Relaxed structures: BaVS3

Films of BaVS3 with (110) faces were cut to different thicknesses. Each has the bulk's composition, and bare surfaces. The in-plane lattice was held at the bulk's, and all atoms relaxed.

BaVS3 (C2221), spin-polarized, relaxed in r2SCAN:
{"group": "C222_1", "cell": {"a": 6.691, "b": 11.775, "c": 5.675}, "sites": [["Ba", "4b", 0, 0.1707, 0.75], ["S", "4b", 0, 0.3378, 0.25], ["S", "8c", 0.2472, 0.4186, 0.7591], ["V", "4a", 0.0386, 0.5, 0.5]]}

BaVS3 (C2221), spin-polarized, relaxed in PBEsol:
{"group": "C222_1", "cell": {"a": 6.597, "b": 11.479, "c": 5.494}, "sites": [["Ba", "4b", 0, 0.1703, 0.75], ["S", "4b", 0, 0.3355, 0.25], ["S", "8c", 0.2474, 0.0825, 0.2623], ["V", "4a", 0.0379, 0.5, 0.5]]}

The (110) surface of BaVS3 (C2221), 5.7 Å film, spin-polarized, relaxed in r2SCAN:
10
Lattice="5.6759 0 0 0 6.7706 0 0 0 16.8328" pbc="T T F"
S 1.372 1.863 6.691
Ba 1.303 5.057 6.827
S 4.124 6.461 7.057
S 4.275 3.196 7.46
V 3.116 1.29 8.098
V 0.278 2.07 8.735
S 1.437 0.165 9.372
S 1.286 3.67 9.776
Ba 4.141 5.074 10.006
S 4.209 1.497 10.142

The (110) surface of BaVS3 (C2221), 5.7 Å film, spin-polarized, relaxed in PBEsol:
10
Lattice="5.4942 0 0 0 6.6197 0 0 0 16.8328" pbc="T T F"
S 1.31 1.665 6.559
Ba 1.377 4.911 6.837
S 4.159 6.59 7.335
S 4.102 3.288 7.426
V 2.788 1.439 8.268
V 0.041 1.847 8.565
S 1.355 6.617 9.406
S 1.412 3.315 9.498
Ba 4.124 4.995 9.996
S 4.057 1.62 10.274

The (110) surface of BaVS3 (C2221), 11.4 Å film, spin-polarized, relaxed in r2SCAN:
20
Lattice="5.6759 0 0 0 6.7706 0 0 0 22.5517" pbc="T T F"
S 1.457 1.668 6.031
Ba 1.351 5.053 6.732
S 4.31 0.037 7.462
S 4.309 3.3 7.462
V 2.65 1.668 7.771
V 5.48 1.668 8.693
S 1.512 0.1 9.161
S 1.513 3.235 9.161
Ba 4.277 5.054 10.298
S 4.358 1.668 10.524
S 1.52 5.053 12.028
Ba 1.439 1.667 12.253
S 4.351 3.486 13.391
S 4.35 6.621 13.391
V 2.642 5.053 13.859
V 5.488 5.053 14.781
S 1.472 3.421 15.09
S 1.472 6.684 15.09
Ba 4.189 1.668 15.819
S 4.295 5.053 16.52

The (110) surface of BaVS3 (C2221), 11.4 Å film, spin-polarized, relaxed in PBEsol:
20
Lattice="5.4942 0 0 0 6.6197 0 0 0 22.5517" pbc="T T F"
S 1.278 1.63 6.456
Ba 1.384 4.94 6.904
S 4.143 3.29 7.43
S 4.143 6.59 7.43
V 2.741 1.63 8.084
V 5.453 1.631 8.601
S 1.443 0.034 9.391
S 1.444 3.227 9.391
S 4.067 1.631 10.322
Ba 4.122 4.94 10.334
Ba 1.375 1.631 12.218
S 1.32 4.941 12.23
S 4.191 3.344 13.161
S 4.19 6.538 13.161
V 2.706 4.941 13.951
V 5.488 4.941 14.467
S 1.396 3.281 15.122
S 1.396 6.601 15.122
Ba 4.131 1.631 15.648
S 4.025 4.941 16.096

The (110) surface of BaVS3 (C2221), 17.2 Å film, spin-polarized, relaxed in r2SCAN:
30
Lattice="5.6759 0 0 0 6.7706 0 0 0 28.2705" pbc="T T F"
S 1.503 1.652 5.877
Ba 1.353 5.037 6.6
S 4.344 0.025 7.353
S 4.344 3.279 7.351
V 2.679 1.653 7.628
V 5.512 1.653 8.593
S 1.549 0.09 9.024
S 1.55 3.215 9.025
Ba 4.231 5.04 10.167
S 4.411 1.654 10.436
S 1.426 5.039 11.861
Ba 1.479 1.654 12.177
S 4.238 3.446 13.329
S 4.239 6.638 13.331
V 2.549 5.041 13.684
V 5.387 5.04 14.586
S 1.401 3.443 14.94
S 1.4 6.635 14.942
Ba 4.317 1.657 16.094
S 4.263 5.042 16.41
S 1.573 1.657 17.834
Ba 1.393 5.041 18.103
S 4.388 0.096 19.246
S 4.387 3.221 19.246
V 2.674 1.658 19.678
V 5.517 1.658 20.643
S 1.507 0.032 20.92
S 1.506 3.286 20.917
Ba 4.191 5.045 21.67
S 4.341 1.658 22.393

The (110) surface of BaVS3 (C2221), 17.2 Å film, spin-polarized, relaxed in PBEsol:
30
Lattice="5.4942 0 0 0 6.6197 0 0 0 28.2705" pbc="T T F"
S 1.279 1.619 6.458
Ba 1.387 4.928 6.91
S 4.147 3.279 7.438
S 4.148 6.579 7.436
V 2.743 1.618 8.083
V 5.456 1.619 8.614
S 1.448 0.027 9.396
S 1.449 3.211 9.396
S 4.068 1.618 10.327
Ba 4.12 4.929 10.338
S 1.3 4.928 12.196
Ba 1.375 1.618 12.269
S 4.16 3.293 13.183
S 4.16 6.563 13.183
V 2.713 4.928 13.89
V 5.46 4.929 14.381
S 1.413 3.294 15.088
S 1.413 6.564 15.087
Ba 4.122 1.619 16.002
S 4.047 4.929 16.075
S 1.321 1.619 17.943
Ba 1.373 4.928 17.933
S 4.196 0.026 18.875
S 4.195 3.21 18.875
V 2.709 1.618 19.656
V 5.49 1.62 20.187
S 1.401 3.278 20.835
S 1.4 6.578 20.833
Ba 4.134 4.929 21.36
S 4.026 1.619 21.812

The (110) surface of BaVS3 (C2221), 22.9 Å film, spin-polarized, relaxed in r2SCAN:
40
Lattice="5.6759 0 0 0 6.7706 0 0 0 33.9894" pbc="T T F"
S 1.42 1.723 6.045
Ba 1.428 5.097 6.631
S 4.33 0.069 7.237
S 4.33 3.369 7.252
V 2.725 1.716 7.72
V 5.55 1.714 8.446
S 1.535 0.124 9.08
S 1.533 3.304 9.095
Ba 4.252 5.104 10.113
S 4.306 1.697 10.195
Ba 1.423 1.678 12.047
S 1.328 5.113 12.189
S 4.233 3.229 13.035
S 4.163 6.618 13.07
V 2.974 4.746 13.86
V 0.135 5.398 14.222
S 1.327 3.519 15.016
S 1.375 0.143 15.087
S 4.168 5.026 15.882
Ba 4.224 1.692 16.042
Ba 1.386 4.979 17.948
S 1.33 1.646 18.108
S 4.213 6.529 18.902
S 4.165 3.152 18.973
V 2.973 1.274 19.768
V 0.136 1.926 20.129
S 1.325 0.053 20.919
S 1.395 3.443 20.954
S 4.166 1.559 21.8
Ba 4.261 4.994 21.943
S 1.468 4.974 23.795
Ba 1.414 1.568 23.877
S 4.371 3.368 24.894
S 4.373 6.548 24.909
V 2.712 4.957 25.544
V 5.563 4.955 26.269
S 1.492 3.302 26.738
S 1.492 6.602 26.752
Ba 4.266 1.574 27.359
S 4.258 4.949 27.944

The (110) surface of BaVS3 (C2221), 22.9 Å film, spin-polarized, relaxed in PBEsol:
40
Lattice="5.4942 0 0 0 6.6197 0 0 0 33.9894" pbc="T T F"
S 1.276 1.644 6.433
Ba 1.383 4.941 6.884
S 4.138 3.304 7.419
S 4.146 6.601 7.407
V 2.739 1.633 8.06
V 5.452 1.647 8.585
S 1.441 0.041 9.363
S 1.44 3.233 9.377
S 4.061 1.635 10.298
Ba 4.121 4.957 10.338
Ba 1.372 1.606 12.215
S 1.333 4.936 12.238
S 4.195 3.249 13.159
S 4.077 6.576 13.187
V 2.773 4.71 14.007
V 0.03 5.157 14.25
S 1.329 3.29 15.065
S 1.444 6.613 15.104
S 4.075 4.941 16.014
Ba 4.118 1.645 16.057
Ba 1.371 4.878 17.933
S 1.328 1.582 17.976
S 4.076 3.233 18.924
S 4.191 6.529 18.886
V 2.777 1.365 19.74
V 0.026 1.813 19.982
S 1.448 3.274 20.83
S 1.33 6.567 20.803
S 4.081 1.586 21.752
Ba 4.119 4.917 21.775
Ba 1.374 1.566 23.651
S 1.313 4.887 23.691
S 4.187 3.29 24.612
S 4.188 6.482 24.626
V 2.705 4.876 25.405
V 5.486 4.89 25.929
S 1.391 3.219 26.571
S 1.399 6.541 26.582
Ba 4.13 1.581 27.105
S 4.023 4.879 27.556
